Relaxed structures: LaAlB2O6

In LaAlB2O6, every B atom was replaced by P, Ga or As. Each began in the structure of LaAlB2O6, and the atoms and the lattice relaxed within its symmetry.

LaAlB2O6 (R-3), relaxed in PBEsol (VASP):
{"group": "R-3", "cell": {"a": 4.798, "c": 15.76}, "sites": [["Al", "3b", 0, 0, 0.5], ["B", "6c", 0, 0, 0.2343], ["La", "3a", 0, 0, 0], ["O", "18f", 0.0201, 0.6049, 0.9049]]}

LaAlP2O6 (R-3m), unstable to distortion according to a learned potential, relaxed in r2SCAN (VASP):
{"group": "R-3m", "cell": {"a": 5.092, "c": 15.405}, "sites": [["Al", "3b", 0, 0, 0.5], ["La", "3a", 0, 0, 0], ["O", "18h", 0.0067, 0.5033, 0.9099], ["P", "6c", 0, 0, 0.1998]]}

LaAlAs2O6 (R-3), relaxed in r2SCAN (VASP):
{"group": "R-3", "cell": {"a": 5.254, "c": 15.773}, "sites": [["Al", "3b", 0, 0, 0.5], ["As", "6c", 0, 0, 0.1935], ["La", "3a", 0, 0, 0], ["O", "18f", 0.0074, 0.4446, 0.0901]]}

LaAlP2O6 (R-3m), held on the lattice of LaAlB2O6, relaxed in PBEsol (VASP):
{"group": "R-3m", "cell": {"a": 4.798, "c": 15.76}, "sites": [["Al", "3b", 0, 0, 0.5], ["La", "3a", 0, 0, 0], ["O", "18h", 0.0023, 0.5011, 0.0866], ["P", "6c", 0, 0, 0.2004]]}

LaAlP2O6 (R-3m), held on the lattice of LaAlB2O6, relaxed in r2SCAN (VASP):
{"group": "R-3m", "cell": {"a": 4.804, "c": 15.803}, "sites": [["Al", "3b", 0, 0, 0.5], ["La", "3a", 0, 0, 0], ["O", "18h", 0.0014, 0.5007, 0.0876], ["P", "6c", 0, 0, 0.2012]]}
